Relaxed structures: CeAl3

Films of CeAl3 with (111) faces were cut to different thicknesses. Each has the bulk's composition, and bare surfaces. The in-plane lattice was held at the bulk's, and all atoms relaxed.

CeAl3 (Pm-3m), relaxed in r2SCAN:
{"group": "Pm-3m", "cell": {"a": 4.321}, "sites": [["Al", "3c", 0, 0.5, 0.5], ["Ce", "1a", 0, 0, 0]]}

CeAl3 (Pm-3m), relaxed in PBEsol:
{"group": "Pm-3m", "cell": {"a": 4.298}, "sites": [["Al", "3c", 0, 0.5, 0.5], ["Ce", "1a", 0, 0, 0]]}

The (111) surface of CeAl3 (Pm-3m), 5.0 Å film, relaxed in r2SCAN:
8
Lattice="6.1108 0 0 -3.0554 5.2921 0 0 0 15.4816" pbc="T T F"
Ce 3.055 1.764 6.196
Al 0 1.725 6.649
Al -1.561 4.429 6.649
Al 1.561 4.429 6.649
Al 1.494 0.863 8.833
Al 4.617 0.863 8.833
Al 3.055 3.567 8.833
Ce 0 3.528 9.285

The (111) surface of CeAl3 (Pm-3m), 5.0 Å film, relaxed in PBEsol:
8
Lattice="6.0782 0 0 -3.0391 5.2638 0 0 0 15.4816" pbc="T T F"
Ce 3.039 1.755 6.24
Al 0 1.717 6.649
Al -1.552 4.405 6.649
Al 1.552 4.405 6.649
Al 1.487 0.858 8.833
Al 4.591 0.858 8.833
Al 3.039 3.547 8.833
Ce 0 3.509 9.242

The (111) surface of CeAl3 (Pm-3m), 9.9 Å film, relaxed in r2SCAN:
16
Lattice="6.1108 0 0 -3.0554 5.2921 0 0 0 20.4447" pbc="T T F"
Ce 3.055 1.764 6.415
Al 0 1.592 6.63
Al -1.677 4.496 6.63
Al 1.677 4.496 6.63
Al 1.526 0.881 8.981
Al 4.585 0.881 8.981
Ce 0 3.528 8.957
Al 3.055 3.53 8.981
Ce 0 0 11.488
Al -1.526 2.647 11.464
Al 1.526 2.647 11.464
Al 0 5.29 11.464
Al 0 1.936 13.815
Al -1.378 4.324 13.815
Al 1.378 4.324 13.815
Ce 3.055 1.764 14.03

The (111) surface of CeAl3 (Pm-3m), 9.9 Å film, relaxed in PBEsol:
16
Lattice="6.0782 0 0 -3.0391 5.2638 0 0 0 20.4447" pbc="T T F"
Ce 3.039 1.755 6.431
Al 0 1.609 6.644
Al -1.646 4.46 6.644
Al 1.646 4.46 6.644
Al 1.528 0.882 8.986
Al 4.55 0.882 8.986
Ce 0 3.509 8.979
Al 3.039 3.499 8.986
Ce 0 0 11.466
Al 3.039 0.01 11.458
Al 1.528 2.627 11.458
Al 4.55 2.627 11.458
Al 0 1.901 13.8
Al -1.393 4.313 13.8
Al 1.393 4.313 13.8
Ce 3.039 1.755 14.013

The (111) surface of CeAl3 (Pm-3m), 14.9 Å film, relaxed in r2SCAN:
24
Lattice="6.1108 0 0 -3.0554 5.2921 0 0 0 25.4078" pbc="T T F"
Ce 3.055 1.764 6.394
Al 0 1.598 6.612
Al -1.671 4.493 6.612
Al 1.671 4.493 6.612
Al 1.537 0.887 8.953
Al 4.574 0.887 8.953
Ce 0 3.528 8.959
Al 3.055 3.518 8.953
Al -1.518 2.652 11.447
Al 1.518 2.652 11.447
Al 0 5.281 11.447
Ce 0 0 11.467
Ce 3.055 1.764 13.941
Al 0 1.775 13.96
Al -1.518 4.405 13.96
Al 1.518 4.405 13.96
Ce 0 3.528 16.449
Al 1.519 0.877 16.455
Al 4.592 0.877 16.455
Al 3.055 3.539 16.455
Al 3.055 0.166 18.796
Al 1.671 2.563 18.796
Al 4.44 2.563 18.796
Ce 0 0 19.014

The (111) surface of CeAl3 (Pm-3m), 14.9 Å film, relaxed in PBEsol:
24
Lattice="6.0782 0 0 -3.0391 5.2638 0 0 0 25.4078" pbc="T T F"
Ce 3.039 1.755 6.427
Al 0 1.613 6.641
Al -1.642 4.457 6.641
Al 1.642 4.457 6.641
Al 1.537 0.887 8.978
Al 4.541 0.887 8.978
Ce 0 3.509 8.987
Al 3.039 3.489 8.978
Ce 0 0 11.469
Al -1.511 2.637 11.459
Al 1.511 2.637 11.459
Al 0 5.254 11.459
Al 0 1.765 13.948
Ce 3.039 1.755 13.939
Al -1.511 4.382 13.948
Al 1.511 4.382 13.948
Al 1.502 0.867 16.43
Al 4.576 0.867 16.43
Ce 0 3.509 16.421
Al 3.039 3.529 16.43
Al 3.039 0.142 18.767
Al 1.642 2.561 18.767
Al 4.436 2.561 18.767
Ce 0 0 18.981

The (111) surface of CeAl3 (Pm-3m), 19.9 Å film, relaxed in r2SCAN:
32
Lattice="6.1108 0 0 -3.0554 5.2921 0 0 0 30.3709" pbc="T T F"
Ce 3.055 1.764 6.392
Al 0 1.599 6.61
Al -1.671 4.493 6.61
Al 1.671 4.493 6.61
Al 1.538 0.888 8.947
Al 4.573 0.888 8.947
Ce 0 3.528 8.949
Al 3.055 3.516 8.947
Al -1.517 2.652 11.435
Al 1.517 2.652 11.435
Al 0 5.28 11.435
Ce 0 0 11.454
Al 0 1.767 13.941
Ce 3.055 1.764 13.93
Al -1.525 4.409 13.941
Al 1.525 4.409 13.941
Al 1.53 0.884 16.43
Al 4.58 0.884 16.43
Ce 0 3.528 16.441
Al 3.055 3.525 16.43
Ce 0 0 18.917
Al 3.055 0.012 18.936
Al 1.538 2.64 18.936
Al 4.572 2.64 18.936
Al 0 1.776 21.424
Ce 3.055 1.764 21.422
Al -1.518 4.404 21.424
Al 1.518 4.404 21.424
Al 1.384 0.799 23.761
Al 4.726 0.799 23.761
Al 3.055 3.694 23.761
Ce 0 3.528 23.979

The (111) surface of CeAl3 (Pm-3m), 19.9 Å film, relaxed in PBEsol:
32
Lattice="6.0782 0 0 -3.0391 5.2638 0 0 0 30.3709" pbc="T T F"
Ce 3.039 1.755 6.435
Al 0 1.613 6.649
Al -1.642 4.457 6.649
Al 1.642 4.457 6.649
Al 1.537 0.887 8.982
Al 4.541 0.887 8.982
Ce 0 3.509 8.989
Al 3.039 3.489 8.982
Ce 0 0 11.469
Al -1.51 2.637 11.46
Al 1.51 2.637 11.46
Al 0 5.253 11.46
Al 0 1.756 13.947
Ce 3.039 1.755 13.938
Al -1.518 4.386 13.947
Al 1.518 4.386 13.947
Al 1.521 0.878 16.424
Al 4.557 0.878 16.424
Ce 0 3.509 16.433
Al 3.039 3.508 16.424
Ce 0 0 18.902
Al 3.039 0.011 18.911
Al 1.529 2.626 18.911
Al 4.549 2.626 18.911
Al 0 1.775 21.389
Ce 3.039 1.755 21.382
Al -1.502 4.376 21.389
Al 1.502 4.376 21.389
Al 1.397 0.807 23.722
Al 4.681 0.807 23.722
Al 3.039 3.651 23.722
Ce 0 3.509 23.935
